Relaxed structures: Ni3ZnAl2

Films of Ni3ZnAl2 with (110) faces were cut to different thicknesses. Each has the bulk's composition, and bare surfaces. The in-plane lattice was held at the bulk's, and all atoms relaxed.

Ni3ZnAl2 (P4/mmm), relaxed in r2SCAN+rVV10:
{"group": "P4/mmm", "cell": {"a": 2.845, "c": 8.588}, "sites": [["Al", "2h", 0.5, 0.5, 0.1679], ["Ni", "1a", 0, 0, 0], ["Ni", "2g", 0, 0, 0.3299], ["Zn", "1d", 0.5, 0.5, 0.5]]}

The (110) surface of Ni3ZnAl2 (P4/mmm), 4.1 Å film, relaxed in r2SCAN:
12
Lattice="8.6171 0 0 0 4.0333 0 0 0 15.0256" pbc="T T F"
Al 1.406 0 6.358
Zn 4.309 0 6.4
Al 7.211 0 6.358
Ni 0 2.017 6.626
Ni 2.78 2.017 6.682
Ni 5.837 2.017 6.682
Ni 2.78 0 8.344
Ni 5.837 0 8.344
Ni 0 0 8.399
Zn 4.309 2.017 8.625
Al 1.406 2.017 8.668
Al 7.211 2.017 8.668

The (110) surface of Ni3ZnAl2 (P4/mmm), 4.1 Å film, relaxed in PBEsol:
12
Lattice="8.5738 0 0 0 4.0366 0 0 0 15.0256" pbc="T T F"
Al 1.412 0 6.349
Al 7.162 0 6.349
Zn 4.287 0 6.382
Ni 0 2.018 6.635
Ni 2.781 2.018 6.687
Ni 5.793 2.018 6.687
Ni 2.781 0 8.338
Ni 5.793 0 8.338
Ni 0 0 8.39
Zn 4.287 2.018 8.644
Al 1.412 2.018 8.677
Al 7.162 2.018 8.677

The (110) surface of Ni3ZnAl2 (P4/mmm), 4.1 Å film, relaxed in r2SCAN+rVV10:
12
Lattice="8.5909 0 0 0 4.0231 0 0 0 15.0256" pbc="T T F"
Al 1.406 0 6.348
Al 7.185 0 6.348
Zn 4.295 0 6.391
Ni 0 2.012 6.634
Ni 2.778 2.012 6.686
Ni 5.813 2.012 6.686
Ni 2.778 0 8.339
Ni 5.813 0 8.339
Ni 0 0 8.391
Zn 4.295 2.012 8.635
Al 1.406 2.012 8.678
Al 7.185 2.012 8.678

The (110) surface of Ni3ZnAl2 (P4/mmm), 6.1 Å film, relaxed in r2SCAN:
18
Lattice="8.6171 0 0 0 4.0333 0 0 0 17.0512" pbc="T T F"
Al 1.438 0 6.417
Zn 4.309 0 6.449
Al 7.179 0 6.417
Ni 0 2.017 6.611
Ni 2.811 2.017 6.632
Ni 5.806 2.017 6.632
Ni 0 0 8.526
Ni 2.827 0 8.526
Ni 5.79 0 8.526
Al 1.421 2.017 8.526
Zn 4.309 2.017 8.526
Al 7.196 2.017 8.526
Ni 0 2.017 10.44
Ni 2.811 2.017 10.419
Ni 5.806 2.017 10.419
Al 1.438 0 10.634
Zn 4.309 0 10.602
Al 7.179 0 10.634

The (110) surface of Ni3ZnAl2 (P4/mmm), 6.1 Å film, relaxed in PBEsol:
18
Lattice="8.5738 0 0 0 4.0366 0 0 0 17.0512" pbc="T T F"
Al 1.439 0 6.413
Zn 4.287 0 6.443
Al 7.135 0 6.413
Ni 0 2.018 6.609
Ni 2.807 2.018 6.631
Ni 5.767 2.018 6.631
Ni 0 0 8.526
Ni 2.821 0 8.526
Ni 5.753 0 8.526
Al 1.419 2.018 8.526
Zn 4.287 2.018 8.526
Al 7.155 2.018 8.526
Ni 0 2.018 10.442
Ni 2.807 2.018 10.42
Ni 5.767 2.018 10.42
Al 1.439 0 10.638
Zn 4.287 0 10.609
Al 7.135 0 10.638

The (110) surface of Ni3ZnAl2 (P4/mmm), 6.1 Å film, relaxed in r2SCAN+rVV10:
18
Lattice="8.5909 0 0 0 4.0231 0 0 0 17.0512" pbc="T T F"
Al 1.436 0 6.413
Zn 4.295 0 6.449
Al 7.155 0 6.413
Ni 0 2.012 6.615
Ni 2.808 2.012 6.635
Ni 5.783 2.012 6.635
Ni 0 0 8.526
Ni 2.822 0 8.526
Ni 5.769 0 8.526
Al 1.419 2.012 8.526
Zn 4.295 2.012 8.526
Al 7.172 2.012 8.526
Ni 0 2.012 10.437
Ni 2.808 2.012 10.416
Ni 5.783 2.012 10.416
Al 1.436 0 10.638
Zn 4.295 0 10.602
Al 7.155 0 10.638

The (110) surface of Ni3ZnAl2 (P4/mmm), 8.1 Å film, relaxed in r2SCAN:
24
Lattice="8.6171 0 0 0 4.0333 0 0 0 19.0768" pbc="T T F"
Al 1.448 0 6.429
Zn 4.309 0 6.447
Al 7.169 0 6.429
Ni 0 2.017 6.616
Ni 2.81 2.017 6.635
Ni 5.807 2.017 6.635
Ni 2.834 0 8.55
Ni 5.783 0 8.55
Al 1.436 2.017 8.535
Zn 4.309 2.017 8.54
Al 7.181 2.017 8.535
Ni 0 0 8.55
Al 1.436 0 10.542
Zn 4.309 0 10.536
Al 7.181 0 10.542
Ni 0 2.017 10.526
Ni 2.834 2.017 10.527
Ni 5.783 2.017 10.527
Ni 2.81 0 12.442
Ni 5.807 0 12.442
Ni 0 0 12.461
Al 1.448 2.017 12.648
Zn 4.309 2.017 12.63
Al 7.169 2.017 12.648

The (110) surface of Ni3ZnAl2 (P4/mmm), 8.1 Å film, relaxed in PBEsol:
24
Lattice="8.5738 0 0 0 4.0366 0 0 0 19.0768" pbc="T T F"
Al 1.447 0 6.416
Zn 4.287 0 6.438
Al 7.126 0 6.416
Ni 0 2.018 6.609
Ni 2.808 2.018 6.634
Ni 5.766 2.018 6.634
Ni 0 0 8.544
Ni 2.824 0 8.543
Ni 5.75 0 8.543
Al 1.432 2.018 8.536
Zn 4.287 2.018 8.548
Al 7.142 2.018 8.536
Al 1.432 0 10.541
Zn 4.287 0 10.529
Al 7.142 0 10.541
Ni 0 2.018 10.533
Ni 2.824 2.018 10.534
Ni 5.75 2.018 10.534
Ni 2.808 0 12.443
Ni 5.766 0 12.443
Ni 0 0 12.468
Zn 4.287 2.018 12.639
Al 1.447 2.018 12.66
Al 7.126 2.018 12.66

The (110) surface of Ni3ZnAl2 (P4/mmm), 8.1 Å film, relaxed in r2SCAN+rVV10:
24
Lattice="8.5909 0 0 0 4.0231 0 0 0 19.0768" pbc="T T F"
Al 1.446 0 6.427
Zn 4.295 0 6.448
Al 7.145 0 6.427
Ni 0 2.012 6.621
Ni 2.809 2.012 6.641
Ni 5.782 2.012 6.641
Ni 2.829 0 8.55
Ni 5.762 0 8.55
Al 1.434 2.012 8.537
Zn 4.295 2.012 8.546
Al 7.157 2.012 8.537
Ni 0 0 8.55
Al 1.434 0 10.54
Zn 4.295 0 10.531
Al 7.157 0 10.54
Ni 0 2.012 10.527
Ni 2.829 2.012 10.527
Ni 5.762 2.012 10.527
Ni 2.809 0 12.436
Ni 5.782 0 12.436
Ni 0 0 12.456
Zn 4.295 2.012 12.629
Al 1.446 2.012 12.65
Al 7.145 2.012 12.65
